Relaxed structures: Sn3GeSi10

One point defect at a time was put into Sn3GeSi10: Si vacancy (site 4 of 10); Si vacancy (site 7 of 10); Sn vacancy (site 1 of 3). The perfect cell has 42 atoms. Its lattice was held, and the atoms relaxed.

Sn3GeSi10 (R3m), relaxed in HSE06:
{"group": "R3m", "cell": {"a": 4.028, "c": 69.197}, "sites": [["Ge", "3a", 0, 0, 0.4613], ["Si", "3a", 0, 0, 0.0383], ["Si", "3a", 0, 0, 0.0724], ["Si", "3a", 0, 0, 0.2143], ["Si", "3a", 0, 0, 0.3273], ["Si", "3a", 0, 0, 0.3612], ["Si", "3a", 0, 0, 0.496], ["Si", "3a", 0, 0, 0.7496], ["Si", "3a", 0, 0, 0.7836], ["Si", "3a", 0, 0, 0.8913], ["Si", "3a", 0, 0, 0.9252], ["Sn", "3a", 0, 0, 0.1767], ["Sn", "3a", 0, 0, 0.606], ["Sn", "3a", 0, 0, 0.6465]]}

Sn3GeSi10 (R3m), relaxed in PBE0-1/3:
{"group": "R3m", "cell": {"a": 4.015, "c": 69.01}, "sites": [["Ge", "3a", 0, 0, 0.4614], ["Si", "3a", 0, 0, 0.0383], ["Si", "3a", 0, 0, 0.0724], ["Si", "3a", 0, 0, 0.2143], ["Si", "3a", 0, 0, 0.3272], ["Si", "3a", 0, 0, 0.3611], ["Si", "3a", 0, 0, 0.496], ["Si", "3a", 0, 0, 0.7496], ["Si", "3a", 0, 0, 0.7836], ["Si", "3a", 0, 0, 0.8913], ["Si", "3a", 0, 0, 0.9253], ["Sn", "3a", 0, 0, 0.1767], ["Sn", "3a", 0, 0, 0.606], ["Sn", "3a", 0, 0, 0.6465]]}
